Monoclinic Ni3Sn2BiSb from first principles

This crystal was built from Ni3Sn2Bi2 (Cm; itself made from Ni3Sn4 by substitution) by making a 1 + 1 superlattice of Bi and Sb (100) planes (on the ordered crystal's own axes).

We optimised the atoms and lattice with plane-wave PBEsol in VASP, keeping the symmetry. For comparison we relaxed it with the machine-learned potential PET-OMat-S.

Computing times, on virtual CPUs of a shared server
Method | k-points | One run
PBEsol (VASP) | 9×7×9 | 4.3 min on 2 CPUs
r2SCAN (VASP) | 9×7×9 | 11 min on 2 CPUs
PET-OMat-S | n/a | under 1 s on 1 CPU
One run is the wall time to compute the 7-atom cell from scratch, at fixed geometry with those k-points, plus any analysis of its bands, orbitals and charges, which differs between methods.

The density of states is a broadened average over interpolated bands, and can be 20% or more from the value at the Fermi level itself. The properties listed below are for a state with no moment on Ni.

data_Ni3Sn2BiSb
_symmetry_space_group_name_H-M 'Cm'
_symmetry_Int_Tables_number 8
_cell_length_a 12.264
_cell_length_b 4.057
_cell_length_c 5.365
_cell_angle_alpha 90
_cell_angle_beta 105.73
_cell_angle_gamma 90
loop_
_atom_site_label
_atom_site_fract_x
_atom_site_fract_y
_atom_site_fract_z
Ni1 0.9941 0 0.0035
Ni2 0.7873 0 0.6624
Ni3 0.2202 0 0.3377
Sn1 0.5738 0 0.3035
Sn2 0.8293 0 0.1945
Sb1 0.4265 0 0.6859
Bi1 0.1687 0 0.8125

Formation energy (eV/atom): PBEsol gives −0.196, PET-OMat-S gives −0.141
Volume per atom (Å³): PBEsol gives 18.35, PET-OMat-S gives 19.07
Bulk modulus (GPa): PET-OMat-S gives 91
Density of states within 0.4 eV of E_F (states/eV per atom): PBEsol gives 0.47

It has no band gap in PBEsol, and the states at the Fermi level are mainly Ni d.

At 0 K, PET-OMat-S finds no imaginary vibration in a supercell of 56 atoms.